Relaxed structures: NiAu3

In NiAu3, every Ni atom was replaced by Co or Pt. Each began in the structure of NiAu3, and the atoms and the lattice relaxed within its symmetry.

NiAu3 (P4/mmm), relaxed in LDA (VASP):
{"group": "P4/mmm", "cell": {"a": 2.871, "c": 7.269}, "sites": [["Au", "1b", 0, 0, 0.5], ["Au", "2h", 0.5, 0.5, 0.2221], ["Ni", "1a", 0, 0, 0]]}

NiAu3 (P4/mmm), relaxed in HSE12s (our DFT code):
{"group": "P4/mmm", "cell": {"a": 2.956, "c": 7.196}, "sites": [["Au", "1b", 0, 0, 0.5], ["Au", "2h", 0.5, 0.5, 0.2204], ["Ni", "1a", 0, 0, 0]]}

NiAu3 (P4/mmm), relaxed in AM05 (SIESTA):
{"group": "P4/mmm", "cell": {"a": 2.944, "c": 7.15}, "sites": [["Au", "1b", 0, 0, 0.5], ["Au", "2h", 0.5, 0.5, 0.2211], ["Ni", "1a", 0, 0, 0]]}

CoAu3 (P4/mmm), spin-polarized, not the ground state, unstable to distortion according to a learned potential, relaxed in PBEsol (our DFT code):
{"group": "P4/mmm", "cell": {"a": 2.816, "c": 7.807}, "sites": [["Au", "1b", 0, 0, 0.5], ["Au", "2h", 0.5, 0.5, 0.2254], ["Co", "1a", 0, 0, 0]]}

CoAu3 (P4/mmm), spin-polarized, not the ground state, unstable to distortion according to a learned potential, relaxed in LDA (VASP):
{"group": "P4/mmm", "cell": {"a": 2.797, "c": 7.709}, "sites": [["Au", "1b", 0, 0, 0.5], ["Au", "2h", 0.5, 0.5, 0.2243], ["Co", "1a", 0, 0, 0]]}

CoAu3 (P4/mmm), spin-polarized, not the ground state, unstable to distortion according to a learned potential, relaxed in HSE06 (our DFT code):
{"group": "P4/mmm", "cell": {"a": 2.849, "c": 8.123}, "sites": [["Au", "1b", 0, 0, 0.5], ["Au", "2h", 0.5, 0.5, 0.2299], ["Co", "1a", 0, 0, 0]]}

CoAu3 (P4/mmm), spin-polarized, not the ground state, unstable to distortion according to a learned potential, relaxed in HSE12s (our DFT code):
{"group": "P4/mmm", "cell": {"a": 2.873, "c": 8.108}, "sites": [["Au", "1b", 0, 0, 0.5], ["Au", "2h", 0.5, 0.5, 0.2313], ["Co", "1a", 0, 0, 0]]}

CoAu3 (P4/mmm), spin-polarized, not the ground state, unstable to distortion according to a learned potential, relaxed in AM05 (SIESTA):
{"group": "P4/mmm", "cell": {"a": 2.874, "c": 7.574}, "sites": [["Au", "1b", 0, 0, 0.5], ["Au", "2h", 0.5, 0.5, 0.2238], ["Co", "1a", 0, 0, 0]]}

PtAu3 (P4/mmm), relaxed in r2SCAN (our DFT code):
{"group": "P4/mmm", "cell": {"a": 2.882, "c": 8.141}, "sites": [["Au", "1b", 0, 0, 0.5], ["Au", "2h", 0.5, 0.5, 0.2435], ["Pt", "1a", 0, 0, 0]]}

PtAu3 (P4/mmm), relaxed in HSE06 (our DFT code):
{"group": "P4/mmm", "cell": {"a": 2.898, "c": 8.047}, "sites": [["Au", "1b", 0, 0, 0.5], ["Au", "2h", 0.5, 0.5, 0.2431], ["Pt", "1a", 0, 0, 0]]}

PtAu3 (P4/mmm), relaxed in HSE12s (our DFT code):
{"group": "P4/mmm", "cell": {"a": 2.893, "c": 8.073}, "sites": [["Au", "1b", 0, 0, 0.5], ["Au", "2h", 0.5, 0.5, 0.2429], ["Pt", "1a", 0, 0, 0]]}

PtAu3 (P4/mmm), held on the lattice of NiAu3, relaxed in r2SCAN (our DFT code):
{"group": "P4/mmm", "cell": {"a": 2.925, "c": 7.354}, "sites": [["Au", "1b", 0, 0, 0.5], ["Au", "2h", 0.5, 0.5, 0.2454], ["Pt", "1a", 0, 0, 0]]}

PtAu3 (P4/mmm), held on the lattice of NiAu3, relaxed in PBEsol (our DFT code):
{"group": "P4/mmm", "cell": {"a": 2.891, "c": 7.331}, "sites": [["Au", "1b", 0, 0, 0.5], ["Au", "2h", 0.5, 0.5, 0.2459], ["Pt", "1a", 0, 0, 0]]}

PtAu3 (P4/mmm), held on the lattice of NiAu3, relaxed in HSE06 (our DFT code):
{"group": "P4/mmm", "cell": {"a": 2.95, "c": 7.229}, "sites": [["Au", "1b", 0, 0, 0.5], ["Au", "2h", 0.5, 0.5, 0.245], ["Pt", "1a", 0, 0, 0]]}

PtAu3 (P4/mmm), held on the lattice of NiAu3, relaxed in HSE12s (our DFT code):
{"group": "P4/mmm", "cell": {"a": 2.956, "c": 7.197}, "sites": [["Au", "1b", 0, 0, 0.5], ["Au", "2h", 0.5, 0.5, 0.2447], ["Pt", "1a", 0, 0, 0]]}
